Relaxed structures: SrZrGaSb

A uniaxial stress strained SrZrGaSb along [100]. Positive strain is tensile. Indices refer to the conventional cell of the ordered crystal (Amm2). The atoms and the rest of the lattice relaxed, so that the only stress is the imposed one.

SrZrGaSb (Amm2), -2% uniaxial strain along [100], relaxed in PBE (VASP):
{"group": "Amm2", "cell": {"a": 3.959, "b": 4.226, "c": 13.205}, "sites": [["Ga", "2b", 0.5, 0, 0.3934], ["Sb", "2a", 0, 0, 0.5499], ["Sr", "2b", 0.5, 0, 0.1643], ["Zr", "2a", 0, 0, 0.8924]]}

SrZrGaSb (Amm2), -1% uniaxial strain along [100], relaxed in PBE (VASP):
{"group": "Amm2", "cell": {"a": 4.0, "b": 4.22, "c": 13.089}, "sites": [["Ga", "2b", 0.5, 0, 0.3942], ["Sb", "2a", 0, 0, 0.5508], ["Sr", "2b", 0.5, 0, 0.1635], ["Zr", "2a", 0, 0, 0.8915]]}

SrZrGaSb (Amm2), +1% uniaxial strain along [100], relaxed in PBE (VASP):
{"group": "Amm2", "cell": {"a": 4.081, "b": 4.22, "c": 12.756}, "sites": [["Ga", "2b", 0.5, 0, 0.3962], ["Sb", "2a", 0, 0, 0.5538], ["Sr", "2b", 0.5, 0, 0.1611], ["Zr", "2a", 0, 0, 0.8888]]}

SrZrGaSb (Amm2), +2% uniaxial strain along [100], relaxed in PBE (VASP) (doubtful):
{"group": "Amm2", "cell": {"a": 4.121, "b": 4.278, "c": 12.019}, "sites": [["Ga", "2b", 0.5, 0, 0.4002], ["Sb", "2a", 0, 0, 0.5627], ["Sr", "2b", 0.5, 0, 0.1559], ["Zr", "2a", 0, 0, 0.8813]]}

SrZrGaSb (Amm2), +2% uniaxial strain along [100], other dimensions held, relaxed in PBE (VASP):
{"group": "Amm2", "cell": {"a": 4.121, "b": 4.217, "c": 12.954}, "sites": [["Ga", "2b", 0.5, 0, 0.3956], ["Sb", "2a", 0, 0, 0.5524], ["Sr", "2b", 0.5, 0, 0.1613], ["Zr", "2a", 0, 0, 0.8907]]}
